Relaxed structures: MgCu2SiS4

In MgCu2SiS4, every Cu atom was replaced by Li, Ag or Au. Each began in the structure of MgCu2SiS4, and the atoms and the lattice relaxed within its symmetry.

MgCu2SiS4 (Pmn21), relaxed in PBE:
{"group": "Pmn2_1", "cell": {"a": 7.599, "b": 6.459, "c": 6.214}, "sites": [["Cu", "4b", 0.2481, 0.1772, 0.007], ["Mg", "2a", 0, 0.3449, 0.4968], ["S", "2a", 0, 0.3584, 0.8963], ["S", "2a", 0, 0.6954, 0.3463], ["S", "4b", 0.2287, 0.8382, 0.8764], ["Si", "2a", 0, 0.6779, 0.9988]]}
